Relaxed structures: MgCdCu4Si2Se8

Biaxial strain was applied to MgCdCu4Si2Se8 in the (001) plane. Positive strain is tensile. Indices refer to the conventional cell of the ordered crystal (Pm). The atoms and the rest of the lattice relaxed, so that the only stress is the imposed one.

MgCdCu4Si2Se8 (Pm), -2% biaxial strain in the (001) plane, relaxed in PBEsol (VASP):
{"group": "Pm", "cell": {"a": 6.373, "b": 7.797, "c": 6.888, "beta": 90.07}, "sites": [["Cd", "1b", 0.005, 0.5, 0.3506], ["Cu", "2c", 0.4953, 0.2527, 0.1764], ["Cu", "2c", 0.9937, 0.2405, 0.8208], ["Mg", "1a", 0.5139, 0, 0.6534], ["Se", "1a", 0.1105, 0, 0.639], ["Se", "1a", 0.6453, 0, 0.3049], ["Se", "1b", 0.1425, 0.5, 0.707], ["Se", "1b", 0.5942, 0.5, 0.3574], ["Se", "2c", 0.1268, 0.2312, 0.1476], ["Se", "2c", 0.6256, 0.2666, 0.8491], ["Si", "1a", 0.0048, 0, 0.3194], ["Si", "1b", 0.5014, 0.5, 0.6803]]}

MgCdCu4Si2Se8 (Pm), -1% biaxial strain in the (001) plane, relaxed in PBEsol (VASP):
{"group": "Pm", "cell": {"a": 6.438, "b": 7.877, "c": 6.816, "beta": 90.03}, "sites": [["Cd", "1b", 0.002, 0.5, 0.3504], ["Cu", "2c", 0.4951, 0.2511, 0.1757], ["Cu", "2c", 0.9937, 0.2428, 0.8217], ["Mg", "1a", 0.5095, 0, 0.6535], ["Se", "1a", 0.1083, 0, 0.6445], ["Se", "1a", 0.6472, 0, 0.3027], ["Se", "1b", 0.1451, 0.5, 0.7092], ["Se", "1b", 0.5939, 0.5, 0.352], ["Se", "2c", 0.1283, 0.2304, 0.151], ["Se", "2c", 0.6273, 0.2674, 0.8455], ["Si", "1a", 0.0041, 0, 0.3213], ["Si", "1b", 0.5014, 0.5, 0.6784]]}

MgCdCu4Si2Se8 (Pm), +1% biaxial strain in the (001) plane, relaxed in PBEsol (VASP):
{"group": "Pm", "cell": {"a": 6.568, "b": 8.036, "c": 6.681, "beta": 90.02}, "sites": [["Cd", "1b", 0.0034, 0.5, 0.35], ["Cu", "2c", 0.0065, 0.2465, 0.8227], ["Cu", "2c", 0.5053, 0.2486, 0.175], ["Mg", "1a", 0.4974, 0, 0.6536], ["Se", "1a", 0.3491, 0, 0.298], ["Se", "1a", 0.8951, 0, 0.6541], ["Se", "1b", 0.4067, 0.5, 0.3427], ["Se", "1b", 0.8502, 0.5, 0.7135], ["Se", "2c", 0.3701, 0.2688, 0.839], ["Se", "2c", 0.8692, 0.229, 0.1573], ["Si", "1a", 0.9967, 0, 0.3243], ["Si", "1b", 0.4988, 0.5, 0.6757]]}

MgCdCu4Si2Se8 (Pm), +2% biaxial strain in the (001) plane, relaxed in PBEsol (VASP):
{"group": "Pm", "cell": {"a": 6.619, "b": 8.115, "c": 6.633, "beta": 90.03}, "sites": [["Cd", "1b", 0.6501, 0.5, 0.9943], ["Cu", "2c", 0.1776, 0.2479, 0.9932], ["Cu", "2c", 0.8248, 0.2476, 0.4941], ["Mg", "1a", 0.3463, 0, 0.5001], ["Se", "1a", 0.3419, 0, 0.1038], ["Se", "1a", 0.7042, 0, 0.6526], ["Se", "1b", 0.2844, 0.5, 0.1521], ["Se", "1b", 0.6613, 0.5, 0.5931], ["Se", "2c", 0.1636, 0.2695, 0.6311], ["Se", "2c", 0.8401, 0.2285, 0.1317], ["Si", "1a", 0.6748, 0, 0.003], ["Si", "1b", 0.3251, 0.5, 0.5012]]}

MgCdCu4Si2Se8 (Pm), +2% biaxial strain in the (001) plane, other dimensions held, relaxed in PBEsol (VASP):
{"group": "Pm", "cell": {"a": 6.633, "b": 8.115, "c": 6.747, "beta": 90.0}, "sites": [["Cd", "1b", 0.9963, 0.5, 0.3496], ["Cu", "2c", 0.4953, 0.2487, 0.1745], ["Cu", "2c", 0.9946, 0.2469, 0.8236], ["Mg", "1a", 0.5018, 0, 0.6533], ["Se", "1a", 0.1032, 0, 0.6532], ["Se", "1a", 0.651, 0, 0.2982], ["Se", "1b", 0.1503, 0.5, 0.712], ["Se", "1b", 0.5929, 0.5, 0.3439], ["Se", "2c", 0.1307, 0.2283, 0.1581], ["Se", "2c", 0.63, 0.2697, 0.8386], ["Si", "1a", 0.0027, 0, 0.3241], ["Si", "1b", 0.5011, 0.5, 0.676]]}
